Relaxed structures: Sn3Ge

Biaxial strain was applied to Sn3Ge in the (001) plane. Positive strain is tensile. The atoms and the rest of the lattice relaxed, so that the only stress is the imposed one.

Sn3Ge (P-4m2), -0.8% biaxial strain in the (001) plane, relaxed in PBE:
{"group": "P-4m2", "cell": {"a": 4.514, "c": 6.496}, "sites": [["Ge", "1c", 0.5, 0.5, 0.5], ["Sn", "1a", 0, 0, 0], ["Sn", "2g", 0, 0.5, 0.266]]}

Sn3Ge (P-4m2), -1.6% biaxial strain in the (001) plane, relaxed in PBE:
{"group": "P-4m2", "cell": {"a": 4.478, "c": 6.543}, "sites": [["Ge", "1c", 0.5, 0.5, 0.5], ["Sn", "1a", 0, 0, 0], ["Sn", "2g", 0, 0.5, 0.266]]}

Sn3Ge (P-4m2), -2.4% biaxial strain in the (001) plane, relaxed in PBE:
{"group": "P-4m2", "cell": {"a": 4.441, "c": 6.591}, "sites": [["Ge", "1c", 0.5, 0.5, 0.5], ["Sn", "1a", 0, 0, 0], ["Sn", "2g", 0, 0.5, 0.2661]]}

Sn3Ge (P-4m2), -2.4% biaxial strain in the (001) plane, other dimensions held, relaxed in PBE:
{"group": "P-4m2", "cell": {"a": 4.441, "c": 6.449}, "sites": [["Ge", "1c", 0.5, 0.5, 0.5], ["Sn", "1a", 0, 0, 0], ["Sn", "2g", 0, 0.5, 0.2663]]}
